Relaxed structures: CsS3

Films of CsS3 were cut with (010) or (110) faces. Each has the bulk's composition, and bare surfaces. The in-plane lattice was held at the bulk's, and all atoms relaxed.

CsS3 (P-1), relaxed in HSE06 (VASP):
{"group": "P-1", "cell": {"a": 4.876, "b": 9.498, "c": 11.6, "alpha": 84.37, "beta": 84.43, "gamma": 89.14}, "sites": [["Cs", "2i", 0.0441, 0.3219, 0.4063], ["Cs", "2i", 0.1235, 0.6846, 0.1144], ["S", "2i", 0.2003, 0.0152, 0.7122], ["S", "2i", 0.3499, 0.9594, 0.8707], ["S", "2i", 0.3816, 0.2079, 0.1412], ["S", "2i", 0.4191, 0.617, 0.8257], ["S", "2i", 0.4502, 0.3424, 0.6499], ["S", "2i", 0.4766, 0.1396, 0.6069]]}

CsS3 (P-1), relaxed in PBEsol (GPAW):
{"group": "P-1", "cell": {"a": 4.636, "b": 9.147, "c": 11.355, "alpha": 93.68, "beta": 95.12, "gamma": 90.27}, "sites": [["Cs", "2i", 0.0418, 0.3279, 0.5942], ["Cs", "2i", 0.1114, 0.6924, 0.8889], ["S", "2i", 0.1936, 0.0126, 0.2893], ["S", "2i", 0.358, 0.9653, 0.125], ["S", "2i", 0.3592, 0.2109, 0.8639], ["S", "2i", 0.4267, 0.6046, 0.1739], ["S", "2i", 0.4606, 0.3556, 0.3482], ["S", "2i", 0.4832, 0.1427, 0.398]]}

CsS3 (P-1), relaxed in r2SCAN (VASP):
{"group": "P-1", "cell": {"a": 4.735, "b": 9.309, "c": 11.641, "alpha": 85.01, "beta": 84.68, "gamma": 89.55}, "sites": [["Cs", "2i", 0.0455, 0.3271, 0.4035], ["Cs", "2i", 0.1065, 0.6928, 0.1129], ["S", "2i", 0.2027, 0.0134, 0.7091], ["S", "2i", 0.3565, 0.9644, 0.8703], ["S", "2i", 0.3699, 0.21, 0.1362], ["S", "2i", 0.4205, 0.6113, 0.8301], ["S", "2i", 0.4649, 0.3471, 0.6475], ["S", "2i", 0.4871, 0.1397, 0.6024]]}

The (010) surface of CsS3 (P-1), 9.1 Å film, relaxed in HSE06 (VASP):
16
Lattice="11.6065 -0.0598 0 -0.4494 4.8539 0 0 0 20.2081" pbc="T T F"
S 1.397 1.949 6.496
S 6.926 2.583 6.804
Cs 3.904 4.523 6.979
Cs 9.807 0.488 7.307
S 0.928 2.97 8.171
S 6.312 2.344 8.728
S 0.8 1.692 9.777
S 7.284 3.65 9.956
S 2.665 0.943 10.252
S 9.149 2.901 10.431
S 3.637 2.249 11.48
S 9.02 1.623 12.037
Cs 0.142 4.106 12.901
Cs 6.044 0.07 13.229
S 3.022 2.01 13.404
S 8.551 2.644 13.712

The (010) surface of CsS3 (P-1), 9.1 Å film, relaxed in PBEsol (GPAW):
16
Lattice="11.3572 0.0013 0 -0.4157 4.6173 0 0 0 20.2081" pbc="T T F"
S 1.246 1.924 6.472
S 6.673 2.453 6.855
Cs 3.757 4.349 7.045
Cs 9.539 0.471 7.401
S 0.775 2.951 8.156
S 6.093 2.242 8.808
S 0.705 1.648 9.792
S 7.138 3.548 10.021
S 2.621 0.873 10.187
S 9.053 2.773 10.416
S 3.665 2.18 11.4
S 8.983 1.47 12.052
Cs 0.219 3.951 12.807
Cs 6.001 0.072 13.163
S 3.085 1.968 13.353
S 8.513 2.498 13.736

The (010) surface of CsS3 (P-1), 9.1 Å film, relaxed in r2SCAN (VASP):
16
Lattice="11.6403 -0.0162 0 -0.4332 4.716 0 0 0 20.2081" pbc="T T F"
S 1.32 1.919 6.477
S 6.88 2.448 6.844
Cs 3.883 4.4 7.035
Cs 9.824 0.423 7.387
S 0.847 2.943 8.153
S 6.281 2.249 8.782
S 0.791 1.665 9.792
S 7.288 3.568 9.992
S 2.707 0.933 10.216
S 9.203 2.836 10.416
S 3.714 2.251 11.426
S 9.147 1.557 12.055
Cs 0.17 4.077 12.821
Cs 6.112 0.101 13.173
S 3.114 2.052 13.364
S 8.674 2.581 13.731
